Relaxed structures: Ag5Cu4

Films of Ag5Cu4 with (10-10) faces were cut to different thicknesses. Each has the bulk's composition, and bare surfaces. Indices refer to the conventional cell of the ordered crystal (P31m). On the cubic axes of the simpler crystal in which Cu and Ag aren't told apart, (10-10) is of the type {110}. The in-plane lattice was held at the bulk's, and all atoms relaxed.

Ag5Cu4 (P31m), relaxed in r2SCAN+D3(BJ):
{"group": "P31m", "cell": {"a": 4.79, "c": 6.569}, "sites": [["Ag", "2b", "1/3", "2/3", 0.9955], ["Ag", "3c", 0, 0.6684, 0.6374], ["Cu", "1a", 0, 0, 0.9962], ["Cu", "3c", 0, 0.3174, 0.3091]]}

The (10-10) surface of Ag5Cu4 (P31m), 4.1 Å film, relaxed in r2SCAN:
9
Lattice="4.8356 0 0 0 6.6071 0 0 0 15.7569" pbc="T T F"
Ag 4.817 0.027 6.497
Ag 1.681 2.343 6.47
Cu 3.143 4.608 6.714
Cu 2.374 0.067 7.878
Ag 4.081 2.397 7.878
Cu 0.858 4.546 7.878
Cu 3.143 4.608 9.042
Ag 4.817 0.027 9.259
Ag 1.681 2.343 9.287

The (10-10) surface of Ag5Cu4 (P31m), 4.1 Å film, relaxed in PBEsol:
9
Lattice="4.7751 0 0 0 6.5888 0 0 0 15.7569" pbc="T T F"
Ag 4.76 0.033 6.512
Ag 1.653 2.339 6.486
Cu 3.114 4.589 6.715
Cu 2.353 0.075 7.878
Ag 4.024 2.381 7.878
Cu 0.834 4.53 7.878
Cu 3.114 4.589 9.042
Ag 4.76 0.033 9.245
Ag 1.653 2.339 9.271

The (10-10) surface of Ag5Cu4 (P31m), 4.1 Å film, relaxed in r2SCAN+D3(BJ):
9
Lattice="4.7902 0 0 0 6.5677 0 0 0 15.7569" pbc="T T F"
Ag 4.778 0.025 6.488
Ag 1.661 2.334 6.458
Cu 3.116 4.579 6.712
Cu 2.356 0.074 7.878
Ag 4.039 2.372 7.878
Cu 0.842 4.517 7.878
Cu 3.116 4.579 9.045
Ag 4.778 0.025 9.269
Ag 1.661 2.334 9.299

The (10-10) surface of Ag5Cu4 (P31m), 8.3 Å film, relaxed in r2SCAN:
18
Lattice="4.8356 0 0 0 6.6071 0 0 0 19.8922" pbc="T T F"
Ag 1.664 2.383 6.416
Ag 0.027 0 6.471
Cu 3.178 4.629 6.909
Ag 4.065 2.368 7.734
Cu 2.368 0.092 7.852
Cu 0.868 4.552 7.924
Ag 4.766 0.045 9.243
Ag 1.649 2.365 9.231
Cu 3.175 4.532 9.337
Ag 2.348 0.045 10.649
Cu 0.758 4.532 10.555
Ag 4.066 2.365 10.661
Cu 4.786 0.092 12.04
Cu 3.286 4.552 11.968
Ag 1.647 2.368 12.158
Cu 0.761 4.629 12.983
Ag 2.445 0 13.421
Ag 4.082 2.383 13.476

The (10-10) surface of Ag5Cu4 (P31m), 8.3 Å film, relaxed in PBEsol:
18
Lattice="4.7751 0 0 0 6.5888 0 0 0 19.8922" pbc="T T F"
Ag 0.021 0.009 6.512
Ag 1.638 2.372 6.454
Cu 3.137 4.608 6.917
Ag 4.01 2.359 7.767
Cu 2.347 0.096 7.872
Cu 0.841 4.535 7.938
Ag 1.627 2.36 9.238
Ag 4.718 0.049 9.252
Cu 3.149 4.519 9.338
Ag 2.331 0.049 10.64
Cu 0.761 4.519 10.554
Ag 4.015 2.36 10.654
Cu 4.734 0.096 12.02
Cu 3.228 4.535 11.954
Ag 1.623 2.359 12.125
Cu 0.749 4.608 12.975
Ag 2.408 0.009 13.38
Ag 4.025 2.372 13.438

The (10-10) surface of Ag5Cu4 (P31m), 8.3 Å film, relaxed in r2SCAN+D3(BJ):
18
Lattice="4.7902 0 0 0 6.5677 0 0 0 19.8922" pbc="T T F"
Ag 1.646 2.373 6.409
Ag 0.031 6.565 6.468
Cu 3.143 4.6 6.906
Ag 4.025 2.349 7.741
Cu 2.349 0.094 7.86
Cu 0.851 4.523 7.933
Ag 4.725 0.048 9.241
Ag 1.634 2.352 9.231
Cu 3.152 4.506 9.334
Cu 0.757 4.506 10.559
Ag 2.33 0.048 10.651
Ag 4.029 2.352 10.662
Cu 4.744 0.094 12.032
Cu 3.246 4.523 11.959
Ag 1.63 2.349 12.151
Cu 0.748 4.6 12.986
Ag 2.426 6.565 13.424
Ag 4.041 2.373 13.483

The (10-10) surface of Ag5Cu4 (P31m), 12.4 Å film, relaxed in r2SCAN:
27
Lattice="4.8356 0 0 0 6.6071 0 0 0 24.0276" pbc="T T F"
Ag 1.654 2.4 6.399
Ag 0.052 6.588 6.476
Cu 3.173 4.63 6.946
Ag 4.058 2.355 7.722
Cu 2.382 0.097 7.864
Cu 0.861 4.552 7.955
Ag 4.788 0.03 9.234
Ag 1.641 2.379 9.184
Cu 3.179 4.537 9.356
Ag 2.371 0.052 10.636
Ag 4.062 2.367 10.617
Cu 0.759 4.563 10.691
Cu 4.801 0.023 12.014
Ag 1.629 2.425 12.014
Cu 3.31 4.564 12.014
Cu 0.759 4.563 13.337
Ag 2.371 0.052 13.392
Ag 4.062 2.367 13.41
Cu 3.179 4.537 14.671
Ag 4.788 0.03 14.794
Ag 1.641 2.379 14.844
Cu 0.861 4.552 16.072
Cu 2.382 0.097 16.164
Ag 4.058 2.355 16.306
Cu 3.173 4.63 17.082
Ag 1.654 2.4 17.628
Ag 0.052 6.588 17.552

The (10-10) surface of Ag5Cu4 (P31m), 12.4 Å film, relaxed in PBEsol:
27
Lattice="4.7751 0 0 0 6.5888 0 0 0 24.0276" pbc="T T F"
Ag 1.627 2.387 6.452
Ag 0.042 6.579 6.531
Cu 3.129 4.609 6.965
Ag 4.003 2.347 7.77
Cu 2.359 0.1 7.899
Cu 0.833 4.534 7.986
Ag 1.62 2.373 9.211
Ag 4.737 0.037 9.261
Cu 3.149 4.525 9.372
Ag 2.35 0.055 10.648
Ag 4.01 2.362 10.63
Cu 0.76 4.548 10.699
Cu 4.746 0.033 12.014
Ag 1.608 2.409 12.014
Cu 3.256 4.548 12.014
Cu 0.76 4.548 13.329
Ag 2.35 0.055 13.38
Ag 4.01 2.362 13.398
Cu 3.149 4.525 14.656
Ag 4.737 0.037 14.767
Ag 1.62 2.373 14.816
Cu 0.833 4.534 16.041
Cu 2.359 0.1 16.128
Ag 4.003 2.347 16.258
Cu 3.129 4.609 17.062
Ag 0.042 6.579 17.496
Ag 1.627 2.387 17.575

The (10-10) surface of Ag5Cu4 (P31m), 12.4 Å film, relaxed in r2SCAN+D3(BJ):
27
Lattice="4.7902 0 0 0 6.5677 0 0 0 24.0276" pbc="T T F"
Ag 1.635 2.389 6.409
Ag 0.056 6.545 6.489
Cu 3.136 4.601 6.958
Ag 4.018 2.337 7.743
Cu 2.362 0.098 7.889
Cu 0.843 4.522 7.983
Ag 4.746 0.034 9.248
Ag 1.626 2.365 9.198
Cu 3.155 4.51 9.367
Ag 2.352 0.053 10.646
Ag 4.024 2.354 10.625
Cu 0.756 4.537 10.7
Cu 4.757 0.029 12.014
Ag 1.614 2.407 12.014
Cu 3.272 4.536 12.014
Cu 0.756 4.537 13.327
Ag 2.352 0.053 13.382
Ag 4.024 2.354 13.402
Cu 3.155 4.51 14.661
Ag 4.746 0.034 14.78
Ag 1.626 2.365 14.83
Cu 0.843 4.522 16.045
Cu 2.362 0.098 16.139
Ag 4.018 2.337 16.284
Cu 3.136 4.601 17.07
Ag 0.056 6.545 17.538
Ag 1.635 2.389 17.619

The (10-10) surface of Ag5Cu4 (P31m), 16.5 Å film, relaxed in r2SCAN:
36
Lattice="4.8356 0 0 0 6.6071 0 0 0 28.1629" pbc="T T F"
Ag 1.653 2.411 6.347
Ag 0.058 6.581 6.428
Cu 3.183 4.63 6.915
Ag 4.057 2.345 7.675
Cu 2.379 0.097 7.824
Cu 0.864 4.547 7.907
Ag 1.638 2.374 9.145
Ag 4.786 0.022 9.202
Cu 3.166 4.536 9.34
Ag 2.371 0.051 10.613
Ag 4.057 2.367 10.576
Cu 0.753 4.562 10.667
Cu 4.815 0.024 11.993
Ag 1.621 2.416 11.978
Cu 3.311 4.569 12.001
Cu 0.77 4.573 13.305
Ag 2.41 0.034 13.384
Ag 4.048 2.401 13.368
Ag 4.828 0.034 14.779
Ag 1.63 2.401 14.795
Cu 3.188 4.573 14.858
Cu 2.397 0.024 16.17
Ag 4.038 2.416 16.185
Cu 0.893 4.569 16.162
Ag 4.789 0.051 17.55
Cu 3.171 4.562 17.496
Ag 1.639 2.367 17.587
Cu 0.748 4.536 18.823
Ag 2.368 0.022 18.961
Ag 4.056 2.374 19.018
Cu 4.797 0.097 20.339
Cu 3.282 4.547 20.255
Ag 1.639 2.345 20.488
Cu 0.765 4.63 21.248
Ag 2.475 6.581 21.735
Ag 4.071 2.411 21.816

The (10-10) surface of Ag5Cu4 (P31m), 16.5 Å film, relaxed in PBEsol:
36
Lattice="4.7751 0 0 0 6.5888 0 0 0 28.1629" pbc="T T F"
Ag 1.626 2.392 6.427
Ag 0.044 6.573 6.511
Cu 3.133 4.608 6.958
Ag 4.002 2.339 7.746
Cu 2.357 0.101 7.883
Cu 0.832 4.531 7.966
Ag 1.617 2.37 9.196
Ag 4.738 0.031 9.254
Cu 3.14 4.525 9.378
Ag 2.353 0.054 10.646
Ag 4.005 2.363 10.61
Cu 0.755 4.548 10.698
Cu 4.76 0.033 12.016
Ag 1.6 2.402 11.999
Cu 3.256 4.552 12.028
Cu 0.769 4.554 13.331
Ag 2.38 0.041 13.39
Ag 3.997 2.388 13.374
Ag 4.767 0.041 14.773
Ag 1.609 2.388 14.789
Cu 3.156 4.554 14.832
Cu 2.372 0.033 16.147
Cu 0.868 4.552 16.135
Ag 3.987 2.402 16.164
Ag 4.74 0.054 17.517
Cu 3.143 4.548 17.465
Ag 1.618 2.363 17.553
Cu 0.752 4.525 18.784
Ag 2.35 0.031 18.909
Ag 4.005 2.37 18.966
Cu 3.22 4.531 20.197
Cu 4.744 0.101 20.28
Ag 1.615 2.339 20.416
Cu 0.746 4.608 21.205
Ag 4.014 2.392 21.736
Ag 2.431 6.573 21.652

The (10-10) surface of Ag5Cu4 (P31m), 16.5 Å film, relaxed in r2SCAN+D3(BJ):
36
Lattice="4.7902 0 0 0 6.5677 0 0 0 28.1629" pbc="T T F"
Ag 1.633 2.402 6.373
Ag 0.063 6.537 6.458
Cu 3.146 4.601 6.946
Ag 4.017 2.326 7.712
Cu 2.36 0.098 7.866
Cu 0.845 4.518 7.954
Ag 4.745 0.026 9.233
Ag 1.623 2.36 9.175
Cu 3.143 4.509 9.371
Ag 2.353 0.051 10.639
Ag 4.019 2.354 10.599
Cu 0.75 4.535 10.694
Cu 4.771 0.028 12.01
Ag 1.605 2.399 11.993
Cu 3.272 4.54 12.023
Cu 0.767 4.543 13.32
Ag 2.385 0.037 13.389
Ag 4.01 2.384 13.372
Ag 4.78 0.037 14.774
Ag 1.615 2.384 14.79
Cu 3.162 4.543 14.843
Cu 0.877 4.54 16.14
Cu 2.375 0.028 16.152
Ag 4 2.399 16.17
Ag 4.748 0.051 17.524
Cu 3.145 4.535 17.469
Ag 1.624 2.354 17.564
Cu 0.748 4.509 18.792
Ag 2.35 0.026 18.929
Ag 4.018 2.36 18.988
Cu 3.24 4.518 20.209
Cu 4.755 0.098 20.297
Ag 1.622 2.326 20.451
Cu 0.751 4.601 21.217
Ag 2.458 6.537 21.705
Ag 4.028 2.402 21.79
